Relaxed structures: Cu3Al

A uniaxial stress strained Cu3Al along [001]. Positive strain is tensile. The atoms and the rest of the lattice relaxed, so that the only stress is the imposed one.

Cu3Al (Fm-3m), relaxed in mBEEF (VASP):
{"group": "Fm-3m", "cell": {"a": 5.769}, "sites": [["Al", "4b", 0, 0, 0.5], ["Cu", "4a", 0, 0, 0], ["Cu", "8c", 0.25, 0.25, 0.25]]}

Cu3Al (Fm-3m), relaxed in LDA (CP2K):
{"group": "Fm-3m", "cell": {"a": 5.721}, "sites": [["Al", "4b", 0, 0, 0.5], ["Cu", "4a", 0, 0, 0], ["Cu", "8c", 0.25, 0.25, 0.25]]}

Cu3Al (Fm-3m), -1% uniaxial strain along [001], relaxed in r2SCAN (our DFT code):
{"group": "I4/mmm", "cell": {"a": 4.107, "c": 5.724}, "sites": [["Al", "2b", 0, 0, 0.5], ["Cu", "2a", 0, 0, 0], ["Cu", "4d", 0, 0.5, 0.25]]}

Cu3Al (Fm-3m), -1% uniaxial strain along [001], relaxed in PBEsol (our DFT code):
{"group": "I4/mmm", "cell": {"a": 4.097, "c": 5.71}, "sites": [["Al", "2b", 0, 0, 0.5], ["Cu", "2a", 0, 0, 0], ["Cu", "4d", 0, 0.5, 0.25]]}

Cu3Al (Fm-3m), -1% uniaxial strain along [001], relaxed in mBEEF (VASP):
{"group": "I4/mmm", "cell": {"a": 4.101, "c": 5.711}, "sites": [["Al", "2b", 0, 0, 0.5], ["Cu", "2a", 0, 0, 0], ["Cu", "4d", 0, 0.5, 0.25]]}

Cu3Al (Fm-3m), -1% uniaxial strain along [001], relaxed in HSE06 (our DFT code):
{"group": "I4/mmm", "cell": {"a": 4.154, "c": 5.789}, "sites": [["Al", "2b", 0, 0, 0.5], ["Cu", "2a", 0, 0, 0], ["Cu", "4d", 0, 0.5, 0.25]]}

Cu3Al (Fm-3m), -1% uniaxial strain along [001], relaxed in LDA (CP2K):
{"group": "I4/mmm", "cell": {"a": 4.064, "c": 5.664}, "sites": [["Al", "2b", 0, 0, 0.5], ["Cu", "2a", 0, 0, 0], ["Cu", "4d", 0, 0.5, 0.25]]}

Cu3Al (Fm-3m), +1% uniaxial strain along [001], relaxed in r2SCAN (our DFT code):
{"group": "I4/mmm", "cell": {"a": 4.071, "c": 5.84}, "sites": [["Al", "2b", 0, 0, 0.5], ["Cu", "2a", 0, 0, 0], ["Cu", "4d", 0, 0.5, 0.25]]}

Cu3Al (Fm-3m), +1% uniaxial strain along [001], relaxed in PBEsol (our DFT code):
{"group": "I4/mmm", "cell": {"a": 4.061, "c": 5.825}, "sites": [["Al", "2b", 0, 0, 0.5], ["Cu", "2a", 0, 0, 0], ["Cu", "4d", 0, 0.5, 0.25]]}

Cu3Al (Fm-3m), +1% uniaxial strain along [001], relaxed in mBEEF (VASP):
{"group": "I4/mmm", "cell": {"a": 4.06, "c": 5.827}, "sites": [["Al", "2b", 0, 0, 0.5], ["Cu", "2a", 0, 0, 0], ["Cu", "4d", 0, 0.5, 0.25]]}

Cu3Al (Fm-3m), +1% uniaxial strain along [001], relaxed in HSE06 (our DFT code):
{"group": "I4/mmm", "cell": {"a": 4.116, "c": 5.905}, "sites": [["Al", "2b", 0, 0, 0.5], ["Cu", "2a", 0, 0, 0], ["Cu", "4d", 0, 0.5, 0.25]]}

Cu3Al (Fm-3m), +1% uniaxial strain along [001], relaxed in LDA (CP2K):
{"group": "I4/mmm", "cell": {"a": 4.027, "c": 5.779}, "sites": [["Al", "2b", 0, 0, 0.5], ["Cu", "2a", 0, 0, 0], ["Cu", "4d", 0, 0.5, 0.25]]}

Cu3Al (Fm-3m), +2% uniaxial strain along [001], relaxed in r2SCAN (our DFT code):
{"group": "I4/mmm", "cell": {"a": 4.051, "c": 5.898}, "sites": [["Al", "2b", 0, 0, 0.5], ["Cu", "2a", 0, 0, 0], ["Cu", "4d", 0, 0.5, 0.25]]}

Cu3Al (Fm-3m), +2% uniaxial strain along [001], relaxed in PBEsol (our DFT code):
{"group": "I4/mmm", "cell": {"a": 4.041, "c": 5.883}, "sites": [["Al", "2b", 0, 0, 0.5], ["Cu", "2a", 0, 0, 0], ["Cu", "4d", 0, 0.5, 0.25]]}

Cu3Al (Fm-3m), +2% uniaxial strain along [001], relaxed in AM05 (VASP):
{"group": "I4/mmm", "cell": {"a": 4.045, "c": 5.888}, "sites": [["Al", "2b", 0, 0, 0.5], ["Cu", "2a", 0, 0, 0], ["Cu", "4d", 0, 0.5, 0.25]]}

Cu3Al (Fm-3m), +2% uniaxial strain along [001], relaxed in mBEEF (VASP):
{"group": "I4/mmm", "cell": {"a": 4.039, "c": 5.884}, "sites": [["Al", "2b", 0, 0, 0.5], ["Cu", "2a", 0, 0, 0], ["Cu", "4d", 0, 0.5, 0.25]]}

Cu3Al (Fm-3m), +2% uniaxial strain along [001], relaxed in HSE06 (our DFT code):
{"group": "I4/mmm", "cell": {"a": 4.097, "c": 5.964}, "sites": [["Al", "2b", 0, 0, 0.5], ["Cu", "2a", 0, 0, 0], ["Cu", "4d", 0, 0.5, 0.25]]}

Cu3Al (Fm-3m), +2% uniaxial strain along [001], relaxed in LDA (CP2K):
{"group": "I4/mmm", "cell": {"a": 4.008, "c": 5.836}, "sites": [["Al", "2b", 0, 0, 0.5], ["Cu", "2a", 0, 0, 0], ["Cu", "4d", 0, 0.5, 0.25]]}

Cu3Al (Fm-3m), +2% uniaxial strain along [001], other dimensions held, relaxed in r2SCAN (our DFT code):
{"group": "I4/mmm", "cell": {"a": 4.089, "c": 5.898}, "sites": [["Al", "2b", 0, 0, 0.5], ["Cu", "2a", 0, 0, 0], ["Cu", "4d", 0, 0.5, 0.25]]}

Cu3Al (Fm-3m), +2% uniaxial strain along [001], other dimensions held, relaxed in PBEsol (our DFT code):
{"group": "I4/mmm", "cell": {"a": 4.078, "c": 5.883}, "sites": [["Al", "2b", 0, 0, 0.5], ["Cu", "2a", 0, 0, 0], ["Cu", "4d", 0, 0.5, 0.25]]}

Cu3Al (Fm-3m), +2% uniaxial strain along [001], other dimensions held, relaxed in mBEEF (VASP):
{"group": "I4/mmm", "cell": {"a": 4.079, "c": 5.884}, "sites": [["Al", "2b", 0, 0, 0.5], ["Cu", "2a", 0, 0, 0], ["Cu", "4d", 0, 0.5, 0.25]]}

Cu3Al (Fm-3m), +2% uniaxial strain along [001], other dimensions held, relaxed in HSE06 (our DFT code):
{"group": "I4/mmm", "cell": {"a": 4.134, "c": 5.964}, "sites": [["Al", "2b", 0, 0, 0.5], ["Cu", "2a", 0, 0, 0], ["Cu", "4d", 0, 0.5, 0.25]]}

Cu3Al (Fm-3m), +2% uniaxial strain along [001], other dimensions held, relaxed in LDA (CP2K):
{"group": "I4/mmm", "cell": {"a": 4.046, "c": 5.836}, "sites": [["Al", "2b", 0, 0, 0.5], ["Cu", "2a", 0, 0, 0], ["Cu", "4d", 0, 0.5, 0.25]]}
